Tetragonal Cu2ZnSnO4 from first principles

This crystal was modelled from Cu2ZnSnS4 (I-4) by replacing S by O.

Structure relaxed by PBEsol in the program VASP. Relaxed separately: the machine-learned potential MACE-MPA-0.

Computing times, on virtual CPUs of a shared server
Method | k-points | One run
PBEsol (VASP) | 8×8×8 | 2.6 min on 4 CPUs
MACE-MPA-0 | n/a | under 1 s on 1 CPU
One run is the wall time to compute the 8-atom cell from scratch, at fixed geometry with those k-points, plus any analysis of its bands, orbitals and charges, which differs between methods.

A machine-learned potential finds that this structure, once disturbed, distorts and gains at least 7 meV per atom.

data_Cu2ZnSnO4
_symmetry_space_group_name_H-M 'I-4'
_symmetry_Int_Tables_number 82
_cell_length_a 4.698
_cell_length_b 4.698
_cell_length_c 9.249
_cell_angle_alpha 90
_cell_angle_beta 90
_cell_angle_gamma 90
loop_
_atom_site_label
_atom_site_fract_x
_atom_site_fract_y
_atom_site_fract_z
O1 0.2609 0.2467 0.1264
Cu1 0 0 0
Cu2 0 0.5 0.25
Zn1 0.5 0 0.25
Sn1 0 0 0.5

Zn has 4 O at 1.98 Å; Cu has 4 O at 2.05 to 2.06 Å; Sn has 4 O at 2.01 Å.

Property | PBEsol | MACE-MPA-0
Formation energy (eV/atom) | −0.965 | −1.058
Volume per atom (Å³) | 12.76 | 13.24
Bulk modulus (GPa) | n/a | 104
Highest TO phonon at Γ (cm⁻¹) | n/a | 512

It has no band gap in PBEsol.

At 0 K, local-orbital PBE in the program CP2K finds it unstable, with imaginary vibration at the zone centre (down to 55i cm⁻¹).